Relaxed structures: Ti2AlC

Biaxial strain was applied to Ti2AlC in the (11-20) plane. Positive strain is tensile. Indices refer to the conventional cell of the ordered crystal (R-3m). The atoms and the rest of the lattice relaxed, so that the only stress is the imposed one.

Ti2AlC (R-3m), relaxed in HISS (our DFT code):
{"group": "R-3m", "cell": {"a": 3.031, "c": 20.538}, "sites": [["Al", "3a", 0, 0, 0], ["C", "3b", 0, 0, 0.5], ["Ti", "6c", 0, 0, 0.2218]]}

Ti2AlC (R-3m), relaxed in LDA (CP2K):
{"group": "R-3m", "cell": {"a": 3.012, "c": 20.297}, "sites": [["Al", "3a", 0, 0, 0], ["C", "3b", 0, 0, 0.5], ["Ti", "6c", 0, 0, 0.2223]]}

Ti2AlC (R-3m), -0.5% biaxial strain in the (11-20) plane, relaxed in r2SCAN (our DFT code):
{"group": "C2/m", "cell": {"a": 5.267, "b": 3.062, "c": 7.073, "beta": 104.37}, "sites": [["Al", "2a", 0, 0, 0], ["C", "2d", 0, 0.5, 0.5], ["Ti", "4i", 0.2223, 0, 0.6669]]}

Ti2AlC (R-3m), -0.5% biaxial strain in the (11-20) plane, relaxed in PBEsol (our DFT code):
{"group": "C2/m", "cell": {"a": 5.236, "b": 3.044, "c": 7.035, "beta": 104.36}, "sites": [["Al", "2a", 0, 0, 0], ["C", "2d", 0, 0.5, 0.5], ["Ti", "4i", 0.2221, 0, 0.6665]]}

Ti2AlC (R-3m), -1% biaxial strain in the (11-20) plane, relaxed in r2SCAN (our DFT code):
{"group": "C2/m", "cell": {"a": 5.24, "b": 3.068, "c": 7.038, "beta": 104.37}, "sites": [["Al", "2a", 0, 0, 0], ["C", "2d", 0, 0.5, 0.5], ["Ti", "4i", 0.2226, 0, 0.6676]]}

Ti2AlC (R-3m), -1% biaxial strain in the (11-20) plane, relaxed in PBEsol (our DFT code):
{"group": "C2/m", "cell": {"a": 5.21, "b": 3.051, "c": 7.0, "beta": 104.36}, "sites": [["Al", "2a", 0, 0, 0], ["C", "2d", 0, 0.5, 0.5], ["Ti", "4i", 0.2223, 0, 0.6671]]}

Ti2AlC (R-3m), -1.5% biaxial strain in the (11-20) plane, relaxed in r2SCAN (our DFT code):
{"group": "C2/m", "cell": {"a": 5.214, "b": 3.074, "c": 7.002, "beta": 104.37}, "sites": [["Al", "2a", 0, 0, 0], ["C", "2d", 0, 0.5, 0.5], ["Ti", "4i", 0.2228, 0, 0.6682]]}

Ti2AlC (R-3m), -1.5% biaxial strain in the (11-20) plane, relaxed in PBEsol (our DFT code):
{"group": "C2/m", "cell": {"a": 5.183, "b": 3.057, "c": 6.964, "beta": 104.36}, "sites": [["Al", "2a", 0, 0, 0], ["C", "2d", 0, 0.5, 0.5], ["Ti", "4i", 0.2224, 0, 0.6678]]}

Ti2AlC (R-3m), -1.5% biaxial strain in the (11-20) plane, relaxed in AM05 (VASP):
{"group": "C2/m", "cell": {"a": 5.176, "b": 3.053, "c": 6.969, "beta": 104.34}, "sites": [["Al", "2a", 0, 0, 0], ["C", "2d", 0, 0.5, 0.5], ["Ti", "4i", 0.2224, 0, 0.6676]]}

Ti2AlC (R-3m), -1.5% biaxial strain in the (11-20) plane, relaxed in OFR2 (VASP):
{"group": "C2/m", "cell": {"a": 5.2, "b": 3.067, "c": 6.972, "beta": 104.4}, "sites": [["Al", "2a", 0, 0, 0], ["C", "2d", 0, 0.5, 0.5], ["Ti", "4i", 0.2231, 0, 0.6693]]}

Ti2AlC (R-3m), -1.5% biaxial strain in the (11-20) plane, relaxed in r2SCAN+rVV10 (our DFT code):
{"group": "C2/m", "cell": {"a": 5.204, "b": 3.069, "c": 6.988, "beta": 104.37}, "sites": [["Al", "2a", 0, 0, 0], ["C", "2d", 0, 0.5, 0.5], ["Ti", "4i", 0.2229, 0, 0.6686]]}

Ti2AlC (R-3m), -1.5% biaxial strain in the (11-20) plane, relaxed in HISS (our DFT code):
{"group": "C2/m", "cell": {"a": 5.172, "b": 3.049, "c": 6.961, "beta": 104.34}, "sites": [["Al", "2a", 0, 0, 0], ["C", "2d", 0, 0.5, 0.5], ["Ti", "4i", 0.2226, 0, 0.6672]]}

Ti2AlC (R-3m), -1.5% biaxial strain in the (11-20) plane, relaxed in HSE06 (our DFT code):
{"group": "C2/m", "cell": {"a": 5.193, "b": 3.062, "c": 6.981, "beta": 104.36}, "sites": [["Al", "2a", 0, 0, 0], ["C", "2d", 0, 0.5, 0.5], ["Ti", "4i", 0.2225, 0, 0.6672]]}

Ti2AlC (R-3m), -1.5% biaxial strain in the (11-20) plane, relaxed in LDA (CP2K):
{"group": "C2/m", "cell": {"a": 5.139, "b": 3.032, "c": 6.881, "beta": 104.41}, "sites": [["Al", "2a", 0, 0, 0], ["C", "2d", 0, 0.5, 0.5], ["Ti", "4i", 0.2228, 0, 0.669]]}

Ti2AlC (R-3m), -1.5% biaxial strain in the (11-20) plane, other dimensions held, relaxed in r2SCAN (our DFT code):
{"group": "C2/m", "cell": {"a": 5.214, "b": 3.056, "c": 7.002, "beta": 104.37}, "sites": [["Al", "2a", 0, 0, 0], ["C", "2d", 0, 0.5, 0.5], ["Ti", "4i", 0.2229, 0, 0.6685]]}

Ti2AlC (R-3m), -1.5% biaxial strain in the (11-20) plane, other dimensions held, relaxed in PBEsol (our DFT code):
{"group": "C2/m", "cell": {"a": 5.183, "b": 3.038, "c": 6.964, "beta": 104.36}, "sites": [["Al", "2a", 0, 0, 0], ["C", "2d", 0, 0.5, 0.5], ["Ti", "4i", 0.2226, 0, 0.6681]]}
